Relaxed structures: HfTiCu

In HfTiCu, every Hf atom was replaced by Sc, Mn or Ta. Each began in the structure of HfTiCu, and the atoms and the lattice relaxed within its symmetry.

ScTiCu (P4/nmm), relaxed in PBEsol (VASP):
{"group": "P4/nmm", "origin": 2, "cell": {"a": 3.032, "c": 10.972}, "sites": [["Cu", "2c", 0.25, 0.25, 0.2832], ["Sc", "2c", 0.25, 0.25, 0.8849], ["Ti", "2c", 0.25, 0.25, 0.5791]]}

MnTiCu (P4/nmm), relaxed in PBEsol (VASP):
{"group": "P4/nmm", "origin": 2, "cell": {"a": 2.856, "c": 9.387}, "sites": [["Cu", "2c", 0.25, 0.25, 0.2199], ["Mn", "2c", 0.25, 0.25, 0.9433], ["Ti", "2c", 0.25, 0.25, 0.6005]]}

TaTiCu (P4/nmm), relaxed in r2SCAN (VASP):
{"group": "P4/nmm", "origin": 2, "cell": {"a": 2.828, "c": 11.675}, "sites": [["Cu", "2c", 0.25, 0.25, 0.2612], ["Ta", "2c", 0.25, 0.25, 0.902], ["Ti", "2c", 0.25, 0.25, 0.5848]]}

TaTiCu (P4/nmm), relaxed in PBEsol (VASP):
{"group": "P4/nmm", "origin": 2, "cell": {"a": 2.797, "c": 11.663}, "sites": [["Cu", "2c", 0.25, 0.25, 0.2605], ["Ta", "2c", 0.25, 0.25, 0.9023], ["Ti", "2c", 0.25, 0.25, 0.5839]]}

TaTiCu (P4/nmm), held on the lattice of HfTiCu, relaxed in r2SCAN (VASP):
{"group": "P4/nmm", "origin": 2, "cell": {"a": 3.066, "c": 10.73}, "sites": [["Cu", "2c", 0.25, 0.25, 0.2619], ["Ta", "2c", 0.25, 0.25, 0.9013], ["Ti", "2c", 0.25, 0.25, 0.5873]]}

TaTiCu (P4/nmm), held on the lattice of HfTiCu, relaxed in PBEsol (VASP):
{"group": "P4/nmm", "origin": 2, "cell": {"a": 3.046, "c": 10.6}, "sites": [["Cu", "2c", 0.25, 0.25, 0.2635], ["Ta", "2c", 0.25, 0.25, 0.9008], ["Ti", "2c", 0.25, 0.25, 0.5862]]}
